Relaxed structures: HFeSe2

Films of HFeSe2 with (100) faces were cut to different thicknesses. Each has the bulk's composition, and bare surfaces. Indices refer to the conventional cell of the ordered crystal (Pnma). The in-plane lattice was held at the bulk's, and all atoms relaxed.

The (100) surface of HFeSe2 (Pnma), 6.0 Å film, relaxed in PBEsol (GPAW) (doubtful):
8
Lattice="3.5204 0 0 0 5.4263 0 0 0 17.8668" pbc="T T F"
Se 2.64 3.755 6.457
H 2.64 5.233 6.972
Fe 0.88 2.839 7.745
Se 2.64 1.425 8.311
Se 0.88 4.138 9.556
Fe 2.64 0.125 10.122
H 0.88 2.52 10.894
Se 0.88 1.042 11.41

The (100) surface of HFeSe2 (Pnma), 11.9 Å film, relaxed in PBEsol (GPAW) (doubtful):
16
Lattice="3.5204 0 0 0 5.4263 0 0 0 23.8195" pbc="T T F"
Se 2.64 3.56 6.487
H 2.64 5.049 7.049
Fe 0.88 2.615 7.73
Se 2.64 1.193 8.332
Se 0.88 3.951 9.519
Fe 2.64 5.32 10.272
H 0.88 2.719 10.655
Se 0.88 1.055 11.331
Se 2.64 4.371 12.489
H 2.64 2.708 13.165
Fe 0.88 0.107 13.548
Se 2.64 1.475 14.3
Se 0.88 4.233 15.487
Fe 2.64 2.812 16.09
H 0.88 0.378 16.77
Se 0.88 1.867 17.332

The (100) surface of HFeSe2 (Pnma), 17.9 Å film, relaxed in PBEsol (GPAW) (doubtful):
24
Lattice="3.5204 0 0 0 5.4263 0 0 0 29.7722" pbc="T T F"
Se 2.64 3.64 6.47
H 2.64 5.125 7.021
Fe 0.88 2.703 7.73
Se 2.64 1.284 8.322
Se 0.88 4.038 9.516
Fe 2.64 5.407 10.26
H 0.88 2.791 10.664
Se 0.88 1.133 11.331
Se 2.64 4.429 12.465
H 2.64 2.709 13.241
Fe 0.88 0.173 13.523
Se 2.64 1.525 14.336
Se 0.88 4.238 15.436
Fe 2.64 2.886 16.249
H 0.88 5.422 16.531
Se 0.88 1.716 17.307
Se 2.64 3.846 18.441
H 2.64 0.078 19.108
Fe 0.88 2.694 19.513
Se 2.64 1.325 20.256
Se 0.88 3.998 21.45
Fe 2.64 5.416 22.043
H 0.88 2.412 22.751
Se 0.88 0.927 23.302
